Relaxed structures from a DFT study of P on N's site in Si3N4 (P63/m)

They can include metastable forms and reference structures, such as a clean host or a free molecule. Learned potentials proposed many of the starting structures, and made any amorphous part.

A periodic cell (N47PSi36, charge -3, atomic moments summing to 0.5 μB), relaxed in r2SCAN:
84
Lattice="3.8028 -6.5866 5.8122 -7.6055 0 5.8122 -3.8028 -6.5866 -5.8122" pbc="T T T"
N -2.778 -8.709 -2.195
N -6.149 -6.374 -2.199
N -2.472 -4.661 -2.214
N -8.701 -6.862 -0.796
Si -1.606 -5.072 -0.788
N -1.168 -10.787 -0.74
Si -3.57 -9.237 -0.735
N -5.169 -8.541 -0.737
N -1.391 -6.792 -0.724
Si -6.241 -5.418 -0.734
N -4.827 -4.385 -0.716
N -1.368 -1.993 -0.724
P -11.012 -6.092 0.564
N -7.574 -8.794 0.728
N 0.002 -8.759 0.738
N -2.811 -8.71 0.731
Si -6.007 -8.091 0.725
Si -8.963 -7.692 0.726
Si -1.37 -7.746 0.721
N -6.16 -6.367 0.724
N -2.421 -4.626 0.715
Si -4.008 -3.91 0.724
N -3.779 -2.186 0.721
Si -2.185 -1.472 0.719
Si -0.094 -10.569 0.815
Si -9.369 -5.044 1.899
Si -2.447 -11.967 2.191
Si -5.423 -11.662 2.237
N -3.849 -10.958 2.188
N -1.181 -10.814 2.246
Si -3.587 -9.253 2.185
N -5.169 -8.537 2.184
N -8.783 -6.798 2.215
N -1.402 -6.788 2.18
Si -6.289 -5.412 2.177
Si 1.401 -5.422 2.195
Si -1.583 -5.069 2.169
N -7.634 -4.356 2.189
N -4.83 -4.415 2.175
N 0.006 -4.389 2.199
Si -7.39 -2.672 2.19
Si 0.25 -2.671 2.169
N -1.346 -1.969 2.158
Si -0.213 -10.482 3.622
N -2.8 -8.717 3.641
Si -5.996 -8.092 3.643
Si 1.608 -8.083 3.647
Si -8.926 -7.725 3.619
Si -1.377 -7.736 3.634
N -6.165 -6.367 3.64
N -2.427 -4.647 3.631
Si -4.006 -3.939 3.619
N -6.554 -2.167 3.644
N -3.751 -2.242 3.569
Si -2.184 -1.511 3.614
Si -5.113 -1.182 3.619
N -6.253 -11.246 3.69
Si -7.816 -10.494 3.684
N -7.564 -8.789 3.651
N 0.018 -8.752 3.654
N 1.414 -6.354 3.663
N -3.8 -10.966 5.046
Si -3.592 -9.273 5.092
N -5.156 -8.521 5.102
N -1.409 -6.785 5.087
Si -6.223 -5.427 5.09
Si 1.374 -5.362 5.101
Si -1.603 -5.065 5.104
N -7.61 -4.392 5.078
N -4.806 -4.417 5.085
N -0.037 -4.358 5.085
Si -7.365 -2.677 5.093
Si -5.455 -11.761 5.266
N -2.771 -8.75 6.542
Si -1.365 -7.738 6.538
N 1.29 -6.342 6.545
N -6.475 -2.314 6.539
Si -6.02 -8.118 6.556
N -6.189 -6.366 6.55
N -2.444 -4.645 6.561
Si -4.013 -3.898 6.552
N -5.136 -8.47 8.013
N -1.396 -6.801 7.99
N -4.807 -4.407 8.008

A periodic cell (N47PSi36, charge -1, atomic moments summing to 0.4 μB), relaxed in r2SCAN:
84
Lattice="3.8028 -6.5866 5.8122 -7.6055 0 5.8122 -3.8028 -6.5866 -5.8122" pbc="T T T"
N -2.784 -8.731 -2.166
N -6.141 -6.377 -2.199
N -2.431 -4.59 -2.1
N -8.726 -6.861 -0.903
N -1.172 -10.861 -0.772
Si -3.605 -9.257 -0.728
N -5.189 -8.554 -0.731
N -1.428 -6.772 -0.676
Si -6.208 -5.438 -0.733
Si -1.587 -5.049 -0.676
N -4.819 -4.397 -0.717
N -1.351 -1.952 -0.734
Si -0.366 -10.373 0.727
N -7.624 -8.743 0.725
N -2.816 -8.744 0.738
Si -6.036 -8.103 0.723
Si -9.007 -7.591 0.726
N -6.164 -6.374 0.723
Si -4.008 -3.906 0.728
N -3.786 -2.192 0.693
Si -2.192 -1.5 0.716
N -0.05 -8.682 0.758
Si -1.44 -7.686 0.765
N -2.418 -4.593 0.765
Si -2.446 -11.997 2.182
N -3.85 -10.988 2.162
N -1.168 -10.84 2.232
Si -3.616 -9.273 2.185
N -5.195 -8.561 2.18
N -1.439 -6.761 2.212
Si -6.218 -5.444 2.182
Si 1.394 -5.412 2.179
Si -1.579 -5.04 2.203
N -7.593 -4.385 2.201
N -4.822 -4.414 2.171
N 0.012 -4.373 2.194
Si -7.398 -2.674 2.176
Si 0.249 -2.648 2.169
N -1.345 -1.958 2.159
Si -9.129 -5.172 2.347
N -8.724 -6.848 2.355
N -6.254 -11.253 3.547
N -3.751 -2.244 3.533
Si -5.117 -1.208 3.542
Si -7.82 -10.515 3.642
Si -0.221 -10.476 3.635
N -0.003 -8.759 3.641
N -2.817 -8.741 3.636
Si -6.006 -8.112 3.645
Si 1.594 -8.099 3.634
Si -1.4 -7.739 3.632
N -6.138 -6.381 3.65
N 1.415 -6.371 3.628
N -2.435 -4.626 3.636
Si -4.008 -3.929 3.617
N -6.57 -2.166 3.612
Si -2.188 -1.518 3.611
N -7.565 -8.826 3.718
Si -8.93 -7.785 3.721
Si -5.323 -11.776 4.914
N -3.791 -10.978 5.053
Si -3.605 -9.269 5.087
N -5.192 -8.581 5.11
N -1.42 -6.791 5.072
Si -6.208 -5.419 5.088
Si 1.342 -5.41 5.075
Si -1.623 -5.069 5.081
N -7.595 -4.382 5.094
N -4.83 -4.377 5.073
N -0.046 -4.386 5.089
Si -7.36 -2.656 5.087
P -6.629 -12.045 6.537
N -2.783 -8.777 6.529
Si -6.038 -8.096 6.545
Si -1.376 -7.76 6.497
N -6.172 -6.364 6.542
N 1.401 -6.359 6.532
N -2.475 -4.619 6.504
Si -4.04 -3.852 6.531
N -6.542 -2.185 6.533
N -1.401 -6.815 7.921
Si -1.627 -5.096 7.925
N -5.191 -8.569 7.987
N -4.829 -4.381 7.985

A periodic cell (N47PSi36, charge +1, atomic moments summing to 0.5 μB), relaxed in r2SCAN:
84
Lattice="3.8028 -6.5866 5.8122 -7.6055 0 5.8122 -3.8028 -6.5866 -5.8122" pbc="T T T"
N -2.767 -8.765 -2.174
N -6.165 -6.397 -2.17
N -2.419 -4.583 -2.101
N -1.149 -10.918 -0.783
N -8.943 -6.828 -0.762
Si -3.573 -9.305 -0.744
N -5.122 -8.541 -0.71
N -1.474 -6.742 -0.729
Si -6.164 -5.442 -0.722
Si -1.586 -5.013 -0.666
N -4.785 -4.412 -0.708
N -1.361 -1.967 -0.734
Si -0.763 -10.14 0.728
N -2.626 -8.923 0.734
N -7.569 -8.779 0.73
N -0.06 -8.597 0.735
Si -5.983 -8.105 0.73
Si -8.941 -7.735 0.727
Si -1.424 -7.591 0.744
N -6.166 -6.381 0.734
Si -3.992 -3.899 0.738
N -3.786 -2.19 0.713
Si -2.192 -1.521 0.725
N -2.402 -4.567 0.77
Si -2.462 -12.05 2.197
N -3.84 -11.011 2.162
N -1.15 -10.917 2.238
Si -3.581 -9.31 2.202
N -5.134 -8.549 2.175
N -8.951 -6.821 2.219
N -1.487 -6.736 2.213
Si -6.165 -5.439 2.188
Si 1.4 -5.415 2.176
Si -1.58 -5.009 2.215
N -7.539 -4.391 2.229
N -4.789 -4.407 2.184
N 0.021 -4.375 2.191
Si -7.38 -2.669 2.182
Si 0.24 -2.659 2.173
N -1.348 -1.968 2.176
Si -9.075 -5.116 2.386
N -6.247 -11.241 3.539
Si -7.818 -10.497 3.622
Si -0.213 -10.483 3.642
N -2.785 -8.763 3.635
N -0.005 -8.769 3.611
Si -5.987 -8.107 3.635
Si 1.596 -8.115 3.627
Si -1.392 -7.734 3.633
N -6.167 -6.385 3.643
N 1.418 -6.392 3.612
N -2.416 -4.578 3.65
Si -3.998 -3.902 3.635
N -6.576 -2.164 3.627
N -3.765 -2.199 3.618
Si -2.172 -1.531 3.637
Si -5.154 -1.186 3.602
N -7.578 -8.786 3.667
Si -8.97 -7.76 3.666
Si -5.273 -11.716 4.872
N -3.739 -10.983 5.033
Si -3.577 -9.263 5.088
N -5.182 -8.59 5.1
N -1.412 -6.799 5.082
Si 1.34 -5.461 5.063
Si -6.205 -5.414 5.084
Si -1.612 -5.08 5.076
N -7.59 -4.377 5.102
N -4.825 -4.378 5.075
N -0.026 -4.415 5.09
Si -7.373 -2.656 5.087
P -6.417 -11.149 6.534
N -2.774 -8.777 6.537
Si -6.016 -8.075 6.538
Si -1.369 -7.757 6.523
N -6.162 -6.354 6.535
N 1.423 -6.381 6.535
N -2.454 -4.636 6.502
Si -4.015 -3.901 6.528
N -6.56 -2.143 6.536
Si -1.622 -5.102 7.917
N -5.185 -8.584 7.978
N -1.391 -6.814 7.969
N -4.821 -4.385 7.979

A periodic cell (N47PSi36, charge +3, atomic moments summing to 0.6 μB), relaxed in r2SCAN:
84
Lattice="3.8028 -6.5866 5.8122 -7.6055 0 5.8122 -3.8028 -6.5866 -5.8122" pbc="T T T"
N -2.728 -8.792 -2.184
N -6.175 -6.397 -2.159
N -2.455 -4.584 -2.183
Si -3.569 -9.284 -0.771
N -8.911 -6.839 -0.752
N -1.462 -6.724 -0.759
N -5.1 -8.532 -0.707
Si -6.193 -5.442 -0.711
Si -1.591 -4.99 -0.724
N -4.819 -4.399 -0.724
N -1.361 -1.978 -0.729
N -0.893 -11.055 -0.584
N -2.569 -8.935 0.727
N -7.541 -8.804 0.742
N -0.028 -8.642 0.726
Si -5.969 -8.1 0.731
Si -8.916 -7.797 0.712
Si -1.346 -7.524 0.726
N -6.185 -6.385 0.732
N -2.414 -4.566 0.732
Si -4.017 -3.905 0.737
N -3.796 -2.199 0.72
Si -2.198 -1.562 0.734
Si -1.031 -9.959 0.796
N -8.991 -6.803 2.149
N -7.619 -4.384 2.147
Si -2.471 -12.077 2.209
N -3.801 -10.991 2.177
N -1.092 -10.948 2.185
Si -3.589 -9.291 2.231
N -5.117 -8.525 2.177
N -1.465 -6.724 2.205
Si -6.208 -5.436 2.177
Si 1.406 -5.42 2.183
Si -1.581 -4.992 2.19
N -4.821 -4.408 2.19
N 0.03 -4.383 2.184
Si -7.392 -2.654 2.169
Si 0.252 -2.677 2.16
N -1.33 -1.969 2.182
Si -9.162 -5.092 2.269
N -6.205 -11.202 3.574
Si -7.754 -10.47 3.614
Si -0.226 -10.458 3.647
N -2.766 -8.77 3.644
N -0.01 -8.755 3.602
Si -5.981 -8.081 3.636
Si 1.602 -8.123 3.63
Si -8.974 -7.73 3.636
Si -1.387 -7.713 3.637
N -6.206 -6.371 3.636
N 1.459 -6.389 3.631
N -2.397 -4.567 3.644
Si -4 -3.918 3.641
N -6.578 -2.167 3.616
N -3.762 -2.205 3.632
Si -2.168 -1.536 3.638
Si -5.15 -1.198 3.583
N -7.585 -8.762 3.657
Si -5.31 -11.71 4.941
N -3.789 -10.975 5.099
Si -3.583 -9.248 5.1
N -5.187 -8.585 5.093
N -1.383 -6.779 5.082
Si 1.34 -5.523 5.095
Si -6.213 -5.415 5.086
Si -1.579 -5.064 5.073
N -7.594 -4.375 5.067
N -4.808 -4.409 5.092
N 0.048 -4.4 5.09
Si -7.371 -2.666 5.075
P -7.138 -12.139 6.28
N -2.778 -8.751 6.537
Si -5.99 -8.079 6.538
Si -1.365 -7.745 6.523
N -6.191 -6.365 6.542
N -2.404 -4.615 6.517
Si -3.99 -3.928 6.537
N -6.536 -2.189 6.522
N 1.407 -6.411 6.558
Si -1.584 -5.093 7.939
N -5.199 -8.596 7.978
N -1.375 -6.801 7.976
N -4.793 -4.406 8.015

A periodic cell (N47PSi36, charge +3, atomic moments summing to 0.6 μB), relaxed in r2SCAN:
84
Lattice="3.8028 -6.5866 5.8122 -7.6055 0 5.8122 -3.8028 -6.5866 -5.8122" pbc="T T T"
N -2.734 -8.783 -2.184
N -6.17 -6.389 -2.166
N -2.44 -4.579 -2.17
Si -3.574 -9.284 -0.772
N -1.459 -6.723 -0.754
N -5.102 -8.526 -0.71
N -8.927 -6.83 -0.738
Si -6.192 -5.437 -0.715
Si -1.585 -4.989 -0.713
N -4.817 -4.395 -0.733
N -1.36 -1.976 -0.733
N -0.96 -11.012 -0.636
N -2.571 -8.93 0.729
N -7.537 -8.802 0.739
N -0.028 -8.641 0.72
Si -5.967 -8.096 0.729
Si -8.91 -7.799 0.716
Si -1.345 -7.523 0.73
N -6.18 -6.381 0.729
N -2.413 -4.563 0.737
Si -4.014 -3.899 0.732
N -3.795 -2.193 0.717
Si -2.197 -1.555 0.727
Si -1.034 -9.959 0.751
Si -5.385 -11.672 2.139
N -1.043 -10.972 2.141
Si -2.466 -12.081 2.194
N -3.791 -10.986 2.183
Si -3.585 -9.285 2.23
N -5.115 -8.524 2.175
N -8.972 -6.802 2.157
N -1.466 -6.722 2.208
Si -6.2 -5.432 2.176
Si 1.406 -5.419 2.178
Si -1.582 -4.989 2.196
N -7.606 -4.38 2.151
N -4.816 -4.401 2.186
N 0.029 -4.38 2.183
Si -7.388 -2.651 2.17
Si 0.249 -2.674 2.16
N -1.333 -1.964 2.178
Si -9.147 -5.082 2.281
N -6.214 -11.202 3.589
Si -7.773 -10.472 3.618
Si -0.21 -10.457 3.642
N -2.758 -8.775 3.643
N -0.008 -8.755 3.597
Si -5.981 -8.082 3.634
Si 1.604 -8.118 3.626
Si -8.973 -7.733 3.645
Si -1.384 -7.711 3.64
N -6.2 -6.37 3.633
N 1.451 -6.388 3.623
N -2.399 -4.561 3.647
Si -4 -3.909 3.64
N -6.578 -2.163 3.618
N -3.765 -2.194 3.636
Si -2.169 -1.531 3.635
Si -5.156 -1.188 3.589
N -7.583 -8.761 3.653
Si -5.317 -11.701 4.954
N -3.791 -10.972 5.103
Si -3.58 -9.245 5.1
N -5.185 -8.584 5.091
N -1.388 -6.777 5.083
Si 1.348 -5.506 5.081
Si -6.208 -5.413 5.084
Si -1.582 -5.061 5.077
N -7.589 -4.373 5.071
N -4.805 -4.405 5.09
N 0.037 -4.398 5.09
Si -7.37 -2.663 5.077
P -7.073 -12.146 6.445
N -2.776 -8.748 6.538
Si -5.99 -8.078 6.535
Si -1.364 -7.739 6.526
N -6.19 -6.364 6.538
N 1.407 -6.406 6.544
N -2.399 -4.611 6.525
Si -3.987 -3.928 6.537
N -6.535 -2.183 6.525
N -5.198 -8.598 7.975
N -1.373 -6.794 7.981
N -4.796 -4.402 8.007

A periodic cell (N47PSi36, charge -1, atomic moments summing to 0.4 μB), relaxed in r2SCAN:
84
Lattice="3.8028 -6.5866 5.8122 -7.6055 0 5.8122 -3.8028 -6.5866 -5.8122" pbc="T T T"
N -2.789 -8.7 -2.184
N -6.183 -6.367 -2.209
N -2.419 -4.598 -2.085
N -1.174 -10.822 -0.96
N -8.839 -6.846 -0.792
Si -3.591 -9.255 -0.742
N -5.166 -8.53 -0.739
N -1.402 -6.762 -0.717
Si -6.209 -5.432 -0.743
Si -1.567 -5.04 -0.671
N -4.81 -4.414 -0.652
N -1.357 -1.971 -0.728
Si -0.779 -10.354 0.728
N -7.569 -8.796 0.703
N -2.79 -8.737 0.729
N -0.099 -8.738 0.741
Si -5.996 -8.095 0.717
Si -8.926 -7.722 0.721
Si -1.42 -7.662 0.745
N -6.19 -6.373 0.724
N -3.796 -2.211 0.729
Si -2.203 -1.524 0.722
N -2.405 -4.598 0.772
Si -4.002 -3.922 0.768
Si -2.413 -11.953 2.136
N -3.843 -10.972 2.154
Si -3.598 -9.269 2.188
N -5.168 -8.538 2.176
N -8.834 -6.831 2.228
N -1.423 -6.757 2.209
Si -6.228 -5.437 2.183
Si 1.405 -5.426 2.185
Si -1.56 -5.034 2.21
N -7.605 -4.381 2.202
N -4.824 -4.422 2.197
N 0.031 -4.367 2.189
Si -7.413 -2.664 2.18
Si 0.241 -2.643 2.173
N -1.358 -1.976 2.168
Si -9.172 -5.119 2.308
N -1.174 -10.812 2.419
N -6.241 -11.245 3.533
Si -7.798 -10.487 3.543
N -7.567 -8.786 3.623
N -2.824 -8.714 3.648
Si -6 -8.102 3.633
Si 1.594 -8.076 3.647
Si -1.39 -7.735 3.643
N -6.175 -6.378 3.645
N 1.423 -6.36 3.643
N -2.424 -4.618 3.638
Si -4.002 -3.926 3.626
N -6.581 -2.159 3.621
N -3.767 -2.227 3.586
Si -2.194 -1.498 3.613
Si -5.136 -1.188 3.592
Si -0.196 -10.458 3.728
N 0.009 -8.744 3.685
Si -8.941 -7.757 3.66
Si -5.362 -11.72 4.948
N -3.799 -10.973 5.062
Si -3.613 -9.256 5.091
N -5.217 -8.593 5.106
N -1.411 -6.794 5.09
Si -6.212 -5.436 5.097
Si 1.382 -5.365 5.115
Si -1.595 -5.074 5.076
N -7.578 -4.374 5.113
N -4.821 -4.407 5.063
N -0.039 -4.374 5.078
Si -7.368 -2.651 5.089
P -6.754 -11.719 6.536
N -2.796 -8.762 6.539
Si -6.086 -8.142 6.547
Si -1.374 -7.761 6.523
N -6.205 -6.397 6.544
N 1.41 -6.398 6.529
N -2.444 -4.641 6.5
Si -4.004 -3.909 6.495
N -6.547 -2.143 6.534
Si -1.596 -5.095 7.927
N -4.814 -4.401 7.913
N -5.214 -8.58 7.991
N -1.39 -6.814 7.961

A periodic cell (N47PSi36, charge -4), relaxed in r2SCAN:
84
Lattice="3.8028 -6.5866 5.8122 -7.6055 0 5.8122 -3.8028 -6.5866 -5.8122" pbc="T T T"
N -2.823 -8.541 -2.254
Si -5.923 -8.129 -2.13
N -6.154 -6.405 -2.138
N -2.407 -4.655 -2.092
Si -3.964 -3.938 -2.095
N -1.578 -10.445 -1.044
Si -3.236 -9.457 -0.787
N -8.767 -6.839 -0.775
N -5.065 -8.613 -0.717
N -1.323 -6.784 -0.688
Si -6.226 -5.419 -0.706
Si -1.564 -5.067 -0.697
N -1.367 -1.965 -0.693
N -4.792 -4.424 -0.644
N -7.534 -8.778 0.725
Si -5.922 -8.111 0.695
Si -1.314 -7.775 0.742
Si -8.904 -7.695 0.716
N 0.067 -8.808 0.764
N -2.744 -8.728 0.758
N -6.163 -6.376 0.751
N -2.386 -4.627 0.79
Si -3.982 -3.935 0.776
N -3.797 -2.216 0.752
Si -2.225 -1.492 0.763
Si 0.052 -10.578 1.13
Si -9.327 -4.935 1.895
N -8.941 -6.706 2.141
Si -2.464 -12.002 2.246
Si -5.422 -11.621 2.233
N -3.834 -10.952 2.203
Si -3.558 -9.25 2.181
N -5.127 -8.507 2.191
N -1.334 -6.793 2.199
Si -6.267 -5.405 2.19
Si 1.435 -5.388 2.231
Si -1.53 -5.065 2.223
N -4.812 -4.421 2.212
N -7.613 -4.339 2.2
N 0.047 -4.344 2.221
Si -7.366 -2.657 2.197
Si 0.25 -2.605 2.165
N -1.364 -1.985 2.171
N -1.173 -10.873 2.381
N -6.233 -11.087 3.641
N -7.578 -8.679 3.589
N -2.78 -8.707 3.643
Si -5.984 -8.072 3.633
Si -8.963 -7.63 3.593
N 1.429 -6.382 3.64
Si -3.973 -3.932 3.64
N -6.544 -2.157 3.649
N -3.731 -2.233 3.603
Si -5.099 -1.17 3.63
Si -7.866 -10.386 3.672
N 0.033 -8.783 3.686
Si 1.612 -8.087 3.655
Si -1.35 -7.748 3.653
N -6.163 -6.341 3.657
N -2.408 -4.666 3.66
N -3.757 -10.955 5.018
Si -3.569 -9.271 5.086
N -5.143 -8.512 5.103
N -1.421 -6.815 5.103
Si -6.199 -5.402 5.111
Si 1.577 -5.411 5.138
Si -1.564 -5.089 5.128
N -0.007 -4.487 5.141
N -7.576 -4.362 5.13
N -4.79 -4.394 5.09
Si -7.365 -2.641 5.101
Si -5.473 -11.72 5.243
P -7.587 -12.393 5.827
Si -3.976 -3.892 6.543
N -6.51 -2.173 6.525
N -2.768 -8.741 6.551
Si -5.982 -8.08 6.562
Si -1.357 -7.732 6.559
N 1.223 -6.393 6.636
N -6.159 -6.347 6.567
N -2.437 -4.656 6.553
N -5.126 -8.499 8.016
N -1.414 -6.782 8.013
N -4.783 -4.37 7.966

A periodic cell (N47PSi36, charge -2), relaxed in r2SCAN:
84
Lattice="3.8028 -6.5866 5.8122 -7.6055 0 5.8122 -3.8028 -6.5866 -5.8122" pbc="T T T"
N -2.769 -8.684 -2.179
N -6.156 -6.364 -2.173
N -2.472 -4.674 -2.054
N -1.163 -10.743 -0.753
N -8.674 -6.883 -0.832
Si -3.544 -9.241 -0.721
N -5.145 -8.529 -0.715
N -1.354 -6.788 -0.681
Si -6.246 -5.422 -0.703
Si -1.579 -5.072 -0.677
N -4.858 -4.366 -0.675
N -1.355 -1.97 -0.711
Si -5.989 -8.082 0.742
Si -1.341 -7.757 0.745
Si -8.931 -7.648 0.747
N -3.775 -2.184 0.732
Si -2.185 -1.479 0.73
N -7.564 -8.766 0.751
N 0.05 -8.76 0.76
N -2.781 -8.721 0.75
N -6.18 -6.358 0.752
N -2.423 -4.618 0.78
Si -4.012 -3.907 0.759
Si -0.028 -10.53 0.923
Si -5.395 -11.652 2.149
Si -9.396 -4.949 2.122
Si -2.406 -11.972 2.204
N -3.813 -10.965 2.183
Si -3.573 -9.249 2.195
N -5.145 -8.52 2.199
N -1.375 -6.792 2.2
N -8.855 -6.732 2.246
Si -6.294 -5.402 2.201
Si 1.41 -5.397 2.203
Si -1.563 -5.069 2.203
N -4.843 -4.406 2.198
N 0.019 -4.361 2.206
N -7.663 -4.349 2.191
Si -7.388 -2.657 2.199
Si 0.261 -2.638 2.182
N -1.327 -1.93 2.171
N -1.11 -10.86 2.293
N -6.229 -11.185 3.56
N -7.561 -8.756 3.642
Si -8.926 -7.697 3.648
Si -1.362 -7.741 3.647
N -2.421 -4.654 3.641
Si -3.994 -3.942 3.63
N -3.722 -2.252 3.564
N -6.537 -2.174 3.641
Si -2.164 -1.503 3.635
Si -5.089 -1.214 3.587
Si -7.827 -10.458 3.667
Si -0.198 -10.475 3.688
N 0.033 -8.752 3.676
N -2.781 -8.746 3.661
Si -5.991 -8.076 3.651
Si 1.619 -8.061 3.66
N -6.17 -6.35 3.659
N 1.423 -6.338 3.662
Si -5.419 -11.805 4.983
N -3.857 -10.981 5.103
Si -3.6 -9.268 5.105
N -5.158 -8.521 5.114
N -1.397 -6.787 5.093
Si -6.212 -5.404 5.106
Si 1.413 -5.34 5.093
Si -1.584 -5.066 5.09
N -7.593 -4.365 5.117
N -4.803 -4.391 5.093
N -0.02 -4.363 5.097
Si -7.354 -2.644 5.103
P -7.064 -12.505 6.13
N -2.77 -8.761 6.546
Si -1.364 -7.745 6.53
N 1.416 -6.329 6.548
N -2.434 -4.622 6.52
Si -4.004 -3.875 6.549
N -6.496 -2.196 6.547
Si -5.99 -8.076 6.576
N -6.174 -6.346 6.561
N -5.115 -8.443 8.029
N -1.377 -6.8 7.973
N -4.809 -4.373 7.994

A periodic cell (N47PSi36, charge -3, atomic moments summing to 0.4 μB), relaxed in r2SCAN:
84
Lattice="3.8028 -6.5866 5.8122 -7.6055 0 5.8122 -3.8028 -6.5866 -5.8122" pbc="T T T"
N -2.784 -8.657 -2.207
Si -5.951 -8.103 -2.158
N -6.147 -6.378 -2.156
N -2.436 -4.638 -2.18
N -1.281 -10.543 -0.783
N -8.711 -6.847 -0.772
Si -1.583 -5.052 -0.752
Si -3.468 -9.305 -0.727
N -5.113 -8.571 -0.713
N -1.371 -6.773 -0.71
Si -6.238 -5.411 -0.706
N -4.812 -4.392 -0.697
N -1.379 -2.001 -0.699
N -7.548 -8.781 0.741
Si -5.963 -8.093 0.732
Si -8.928 -7.695 0.728
Si -1.345 -7.737 0.736
N -6.148 -6.364 0.75
N -2.399 -4.613 0.744
Si -3.992 -3.916 0.741
N -3.792 -2.196 0.743
Si -2.21 -1.494 0.75
Si -0.187 -10.552 0.803
N 0.037 -8.758 0.761
N -2.783 -8.698 0.761
Si -9.288 -4.976 1.941
Si -2.454 -11.983 2.228
Si -5.412 -11.632 2.233
N -3.832 -10.949 2.212
Si -3.564 -9.243 2.204
N -5.139 -8.517 2.202
N -1.372 -6.777 2.196
N -8.892 -6.749 2.182
Si -6.237 -5.405 2.201
Si 1.423 -5.402 2.216
Si -1.551 -5.055 2.192
N -4.789 -4.417 2.198
N 0.035 -4.363 2.203
N -7.579 -4.35 2.226
Si -7.363 -2.662 2.206
Si 0.255 -2.638 2.175
N -1.345 -1.965 2.174
N -1.171 -10.836 2.274
Si -0.195 -10.488 3.641
N -7.562 -8.713 3.617
Si -8.948 -7.679 3.614
Si -3.968 -3.928 3.639
N -3.731 -2.229 3.595
Si -5.097 -1.17 3.635
N -6.229 -11.149 3.661
Si -7.814 -10.415 3.676
N 0.026 -8.757 3.664
N -2.783 -8.714 3.664
Si -5.979 -8.074 3.65
Si 1.617 -8.084 3.658
Si -1.36 -7.73 3.651
N 1.448 -6.36 3.655
N -6.146 -6.35 3.662
N -2.389 -4.633 3.653
N -6.541 -2.152 3.658
N -3.806 -10.965 5.076
Si -3.583 -9.272 5.108
N -5.153 -8.524 5.116
N -1.4 -6.789 5.102
Si -6.2 -5.406 5.109
Si 1.554 -5.412 5.139
Si -1.538 -5.062 5.115
N -7.586 -4.373 5.104
N -4.784 -4.399 5.098
N 0.04 -4.415 5.107
Si -7.364 -2.653 5.103
Si -5.489 -11.756 5.249
P -7.411 -12.591 5.988
N -6.497 -2.224 6.538
N -2.765 -8.74 6.556
Si -5.995 -8.093 6.572
Si -1.359 -7.725 6.555
N -6.16 -6.352 6.566
N 1.265 -6.373 6.61
N -2.413 -4.63 6.553
Si -3.979 -3.892 6.558
N -5.126 -8.499 8.023
N -1.398 -6.783 8.012
N -4.794 -4.372 8.007
